Relaxed structures: NbPt9Ga2

In NbPt9Ga2, one Ga atom in 4 was replaced by Si, Ge or Cd. All runs used one cell of 24 atoms, in which the atoms and the lattice relaxed.

NbPt9Ga2 (P4/mmm), relaxed in r2SCAN:
{"group": "P4/mmm", "cell": {"a": 3.94, "c": 11.752}, "sites": [["Ga", "2g", 0, 0, 0.342], ["Nb", "1a", 0, 0, 0], ["Pt", "1c", 0.5, 0.5, 0], ["Pt", "2e", 0, 0.5, 0.5], ["Pt", "2h", 0.5, 0.5, 0.3324], ["Pt", "4i", 0, 0.5, 0.165]]}

NbPt9Ga2 (P4/mmm), relaxed in PBEsol:
{"group": "P4/mmm", "cell": {"a": 3.92, "c": 11.699}, "sites": [["Ga", "2g", 0, 0, 0.3413], ["Nb", "1a", 0, 0, 0], ["Pt", "1c", 0.5, 0.5, 0], ["Pt", "2e", 0, 0.5, 0.5], ["Pt", "2h", 0.5, 0.5, 0.3324], ["Pt", "4i", 0, 0.5, 0.165]]}

NbPt9Ga2 (P4/mmm), relaxed in HSE06:
{"group": "P4/mmm", "cell": {"a": 3.933, "c": 11.712}, "sites": [["Ga", "2g", 0, 0, 0.3416], ["Nb", "1a", 0, 0, 0], ["Pt", "1c", 0.5, 0.5, 0], ["Pt", "2e", 0, 0.5, 0.5], ["Pt", "2h", 0.5, 0.5, 0.3324], ["Pt", "4i", 0, 0.5, 0.1643]]}

Si substituting for Ga in NbPt9Ga2 (P4/mmm), 1 in 4, relaxed in r2SCAN:
24
Lattice="-3.9613 3.9399 0.0226 -3.9613 -3.9399 -0.0226 3.9613 0.0677 11.75" pbc="T T T"
Nb -3.964 0.011 0.012
Pt -3.964 -2.009 1.798
Pt -5.962 -0.051 1.925
Pt -1.966 -0.051 1.925
Pt -3.964 1.897 2.023
Pt -2.214 -2.02 3.876
Pt -1.753 1.92 3.898
Ga -3.964 0.04 3.964
Si -0.003 0.333 4.296
Pt -0.003 -1.701 5.483
Pt -5.767 0.037 5.855
Pt -2.161 0.037 5.855
Pt -0.003 1.864 6.176
Pt -1.782 -1.9 7.791
Ga -0.003 -0.03 7.823
Ga -3.964 0.111 7.793
Pt -2.185 2.039 7.813
Pt -0.003 2.045 9.707
Pt -1.967 0.056 9.789
Pt 1.962 0.056 9.789
Pt -0.003 -1.927 9.889
Pt -1.925 2.01 11.741
Pt 1.919 2.01 11.741
Nb -0.003 3.947 11.76

Si substituting for Ga in NbPt9Ga2 (P4/mmm), 1 in 4, relaxed in PBEsol:
24
Lattice="-3.9322 3.9182 0.0151 -3.9322 -3.9182 -0.0151 3.9322 0.0454 11.6822" pbc="T T T"
Nb -3.935 0.013 0.008
Pt -3.935 -1.974 1.819
Pt -5.933 -0.039 1.935
Pt -1.937 -0.039 1.935
Pt -3.935 1.902 2.02
Pt -2.164 -2.01 3.874
Ga -3.935 0.035 3.935
Pt -1.774 1.909 3.89
Si -0.003 0.255 4.115
Pt -0.003 -1.672 5.519
Pt -5.695 0.025 5.831
Pt -2.175 0.025 5.831
Pt -0.003 1.799 6.055
Pt -1.816 -1.91 7.754
Ga -0.003 -0.046 7.757
Ga -3.935 0.064 7.753
Pt -2.122 2.008 7.77
Pt -1.953 0.038 9.741
Pt 1.947 0.038 9.741
Pt -0.003 2.012 9.677
Pt -0.003 -1.934 9.817
Pt -1.924 1.985 11.683
Pt 1.918 1.985 11.683
Nb -0.003 3.918 11.684

Si substituting for Ga in NbPt9Ga2 (P4/mmm), 1 in 4, relaxed in HSE06:
24
Lattice="-3.9516 3.9271 0.0187 -3.9516 -3.9271 -0.0187 3.9516 0.0561 11.7068" pbc="T T T"
Nb -3.954 0.014 0.015
Pt -3.954 -1.992 1.8
Pt -5.955 -0.048 1.922
Pt -1.954 -0.048 1.922
Pt -3.954 1.896 2.017
Pt -2.193 -2.021 3.87
Ga -3.954 0.037 3.948
Pt -1.765 1.906 3.889
Si -0.003 0.307 4.2
Pt -0.003 -1.665 5.488
Pt -5.729 0.033 5.841
Pt -2.179 0.033 5.841
Pt -0.003 1.825 6.1
Pt -1.811 -1.903 7.77
Ga -0.003 -0.045 7.777
Ga -3.954 0.095 7.766
Pt -2.146 2.024 7.789
Pt -0.003 2.026 9.696
Pt -1.962 0.045 9.767
Pt 1.956 0.045 9.767
Pt -0.003 -1.932 9.852
Pt -1.92 1.994 11.704
Pt 1.915 1.994 11.704
Nb -0.003 3.927 11.71

Ge substituting for Ga in NbPt9Ga2 (P4/mmm), 1 in 4, relaxed in r2SCAN:
24
Lattice="-3.9435 3.9598 0.0105 -3.9435 -3.9598 0.0105 3.9122 0 11.7515" pbc="T T T"
Pt -5.92 -1.924 0.022
Nb -3.981 0.005 0.024
Pt -5.92 1.934 0.022
Pt -2.002 0.005 1.854
Pt -3.931 -2.003 1.959
Pt -5.869 0.005 2.045
Pt -3.931 2.013 1.959
Pt -1.95 -1.8 3.938
Pt -1.95 1.81 3.938
Ga -3.983 0.005 4.007
Ge -0.189 0.005 4.074
Pt 1.702 0.005 5.641
Pt -3.976 -1.749 5.919
Pt -3.976 1.758 5.919
Pt -1.808 0.005 6.126
Pt -2.025 -2.127 7.849
Ga -4.001 0.005 7.837
Ga 0.05 0.005 7.82
Pt -2.025 2.137 7.849
Pt -0.048 -1.953 9.828
Pt -2.041 0.005 9.757
Pt -0.048 1.963 9.828
Pt 1.943 0.005 9.908
Nb -3.955 0.005 11.77

Ge substituting for Ga in NbPt9Ga2 (P4/mmm), 1 in 4, relaxed in PBEsol:
24
Lattice="-3.9219 3.9322 0.0061 -3.9219 -3.9322 0.0061 3.9038 0 11.7066" pbc="T T T"
Pt -5.892 -1.919 0.017
Nb -7.833 0.005 0.012
Nb -3.956 0.005 0.017
Pt -5.892 1.929 0.017
Pt -3.919 -1.976 1.947
Pt -1.989 0.005 1.855
Pt -3.919 1.986 1.947
Pt -5.864 0.005 2.028
Pt -1.94 -1.801 3.916
Pt -1.94 1.81 3.916
Ga -3.954 0.005 3.986
Ge -0.133 0.005 4.045
Pt 1.746 0.005 5.658
Pt -3.946 -1.776 5.889
Pt -3.946 1.786 5.889
Pt -1.828 0.005 6.063
Pt -2 -2.095 7.819
Ga -3.96 0.005 7.797
Ga 0.032 0.005 7.778
Pt -2 2.105 7.819
Pt -2.006 0.005 9.726
Pt -0.034 -1.948 9.789
Pt -0.034 1.957 9.789
Pt 1.937 0.005 9.858

Ge substituting for Ga in NbPt9Ga2 (P4/mmm), 1 in 4, relaxed in HSE06:
24
Lattice="-3.9309 3.9513 0.0081 -3.9309 -3.9513 0.0081 3.9066 0 11.7159" pbc="T T T"
Pt -5.902 -1.912 0.02
Nb -3.97 0.005 0.023
Pt -5.902 1.922 0.02
Pt -1.991 0.005 1.835
Pt -3.923 -1.99 1.943
Pt -3.923 2 1.943
Pt -5.868 0.005 2.037
Pt -1.941 -1.788 3.915
Pt -1.941 1.797 3.915
Ga -3.962 0.005 3.999
Ge -0.163 0.005 4.08
Pt 1.746 0.005 5.624
Pt -3.958 -1.793 5.894
Pt -3.958 1.803 5.894
Pt -1.844 0.005 6.096
Pt -2.011 -2.124 7.829
Ga -3.986 0.005 7.797
Ga 0.035 0.005 7.785
Pt -2.011 2.133 7.829
Pt -2.021 0.005 9.733
Pt -0.039 -1.955 9.806
Pt -0.039 1.965 9.806
Pt 1.938 0.005 9.888
Nb -3.936 0.005 11.729

Cd substituting for Ga in NbPt9Ga2 (P4/mmm), 1 in 4, relaxed in r2SCAN:
{"group": "I4mm", "cell": {"a": 5.598, "c": 23.55}, "sites": [["Cd", "2a", 0, 0, 0.1676], ["Ga", "2a", 0, 0, 0.328], ["Ga", "2a", 0, 0, 0.6718], ["Ga", "2a", 0, 0, 0.8297], ["Nb", "2a", 0, 0, 0.0007], ["Nb", "2a", 0, 0, 0.4992], ["Pt", "4b", 0, 0.5, 0.1669], ["Pt", "4b", 0, 0.5, 0.3347], ["Pt", "4b", 0, 0.5, 0.4991], ["Pt", "8c", 0.2475, 0.2475, 0.7521], ["Pt", "8c", 0.2476, 0.2476, 0.581], ["Pt", "8c", 0.2496, 0.2496, 0.9173]]}

Cd substituting for Ga in NbPt9Ga2 (P4/mmm), 1 in 4, relaxed in PBEsol:
{"group": "I4mm", "cell": {"a": 5.566, "c": 23.445}, "sites": [["Cd", "2a", 0, 0, 0.1676], ["Ga", "2a", 0, 0, 0.3287], ["Ga", "2a", 0, 0, 0.6713], ["Ga", "2a", 0, 0, 0.83], ["Nb", "2a", 0, 0, 0.0006], ["Nb", "2a", 0, 0, 0.4993], ["Pt", "4b", 0, 0.5, 0.1669], ["Pt", "4b", 0, 0.5, 0.3346], ["Pt", "4b", 0, 0.5, 0.4992], ["Pt", "8c", 0.2477, 0.2477, 0.7519], ["Pt", "8c", 0.2478, 0.2478, 0.5811], ["Pt", "8c", 0.2496, 0.2496, 0.9173]]}

Cd substituting for Ga in NbPt9Ga2 (P4/mmm), 1 in 4, relaxed in HSE06:
{"group": "I4mm", "cell": {"a": 5.586, "c": 23.472}, "sites": [["Cd", "2a", 0, 0, 0.1675], ["Ga", "2a", 0, 0, 0.3283], ["Ga", "2a", 0, 0, 0.6716], ["Ga", "2a", 0, 0, 0.8299], ["Nb", "2a", 0, 0, 0.0007], ["Nb", "2a", 0, 0, 0.4993], ["Pt", "4b", 0, 0.5, 0.1668], ["Pt", "4b", 0, 0.5, 0.3349], ["Pt", "4b", 0, 0.5, 0.499], ["Pt", "8c", 0.2475, 0.2475, 0.7522], ["Pt", "8c", 0.2477, 0.2477, 0.5805], ["Pt", "8c", 0.2496, 0.2496, 0.9176]]}
